Computed properties of Hf3Ti5Si8 (Pmm2)

The starting structure is that of TiSi (Pmm2), with 3/8 of the Ti replaced by Hf in one ordered arrangement.

We optimised the atoms and lattice with plane-wave r2SCAN in VASP, keeping the symmetry. We then ran optB88-vdW (VASP) on the result. For comparison we relaxed it with PBEsol (GPAW) and the machine-learned potential SevenNet-0.

Computing times, on virtual CPUs of a shared Intel Xeon server
Method | k-points | One run
r2SCAN (VASP) | 9×4×4 | not given
PBEsol (GPAW) | 9×4×4 | 3.1 min on 8 CPUs
optB88-vdW (VASP) | 9×4×4 | not given
r2SCAN+rVV10 (VASP) | 9×4×4 | not given
SevenNet-0 | n/a | under 1 s on 1 CPU
One run is the wall time to compute the 16-atom cell from scratch, at fixed geometry with those k-points, plus any analysis of its bands, orbitals and charges, which differs between methods.

A machine-learned potential finds that this structure, once disturbed, distorts and gains at least 267 meV per atom. The density of states is a broadened average over interpolated bands, and can be 20% or more from the value at the Fermi level itself.

Property | r2SCAN | PBEsol | SevenNet-0 | optB88-vdW
Formation energy (eV/atom) | −0.491 | −0.569 | −0.600 | n/a
Volume per atom (Å³) | 15.84 | 15.56 | 15.72 | n/a
Density of states within 0.4 eV of E_F (states/eV per atom) | 0.47 | 0.53 | n/a | 0.53

It has no band gap in r2SCAN, and the states at the Fermi level are mainly Ti d.

At 0 K, SevenNet-0 finds it unstable, with imaginary vibration at the zone centre (down to 65i cm⁻¹).

The crystal is orthorhombic (Pmm2). Its primitive cell in POSCAR format:
Hf3Ti5Si8
1.0
3.6551 0 0
0 7.5015 0
0 0 9.2438
Si Ti Hf
8 5 3
Direct
0 0.7419 0.3064
0 0.2581 0.3064
0.5 0.2381 0.9918
0.5 0.7619 0.9918
0 0.7475 0.7902
0 0.2525 0.7902
0.5 0.2382 0.5077
0.5 0.7618 0.5077
0.5 0.5 0.3062
0 0 0.9926
0.5 0.5 0.7995
0.5 0 0.7496
0 0 0.511
0 0.5 0.0533
0.5 0 0.2464
0 0.5 0.5552